Relaxed structures: P2TeO8

The crystal structure of P2TeO8 was changed from Pnnm to C2/m or P21/c. The composition was held, and the atoms and the lattice relaxed within each structure's symmetry.

P2TeO8 (Pnnm), started as Pnnm, relaxed in PBE+D3(BJ) (VASP):
{"group": "Pnnm", "cell": {"a": 6.787, "b": 7.656, "c": 5.208}, "sites": [["O", "4g", 0.0208, 0.694, 0.5], ["O", "4g", 0.0946, 0.2402, 0], ["O", "8h", 0.1976, 0.9482, 0.2612], ["P", "4g", 0.1858, 0.8156, 0.5], ["Te", "2a", 0, 0, 0]]}
